Sr3Mg2 (P4/mmm)

The starting structure is a calculated one from the Alexandria database (agm005530200).

How was it computed?
Structure relaxed by r2SCAN in our DFT code. Also run on that structure: the hybrid HSE06 (our DFT code). Relaxed separately: PBEsol (our DFT code) and the machine-learned potential PET-OMAD-S.

Computing times, on virtual CPUs of a shared AMD EPYC server
Method | k-points | One run
r2SCAN (our DFT code) | 7×7×2 | 56 s on 1 CPU
r2SCAN (VASP) | 7×7×2 | not given
PBEsol (our DFT code) | 7×7×2 | 24 s on 1 CPU
MS-PBEl (VASP) | 7×7×2 | not given
r2SCAN+SOC (our DFT code) | 7×7×2 | 68 s on 2 CPUs
HSE06 (our DFT code) | 7×7×2 | 48 s on 6 CPUs
HISS (our DFT code) | 7×7×2 | 46 s on 6 CPUs
PET-OMAD-S | n/a | under 1 s on 1 CPU
One run is the wall time to compute the 10-atom cell from scratch, at fixed geometry with those k-points, plus any analysis of its bands, orbitals and charges, which differs between methods.

HSE06 tends to make a metal's bands too wide and its moments too large, so a GGA is often nearer to measurement. The density of states is a broadened average over interpolated bands, and can be 20% or more from the value at the Fermi level itself.

Where are the atoms?
The crystal is tetragonal, P4/mmm (No. 123), with a = 4.237 Å, c = 22.841 Å. Its sites are Mg 2h (1/2, 1/2, 0.0905), 2h (1/2, 1/2, 0.2713); Sr 1a (0, 0, 0), 1d (1/2, 1/2, 1/2), 2g (0, 0, 0.1810), 2g (0, 0, 0.3623).

What is known of its stability?
At 0 K, PBEsol finds no imaginary vibration at the zone centre.

What does the calculation predict?
Property | r2SCAN | HSE06 | PBEsol | PET-OMAD-S
Formation energy (eV/atom) | −0.037 | n/a | −0.048 | −0.044
Volume per atom (Å³) | 41.01 | n/a | 38.71 | 38.59
Bulk modulus (GPa) | n/a | n/a | 18 | 17
Density of states at E_F (states/eV per atom) | 0.98 | 0.87 | 0.97 | n/a
Shear modulus (GPa) | n/a | n/a | 12 | 11
Debye temperature from elasticity (K) | n/a | n/a | 204 | 195
Highest phonon at Γ (cm⁻¹) | n/a | n/a | 170 | 167

It has no band gap in r2SCAN. It has none in HSE06 or HISS either.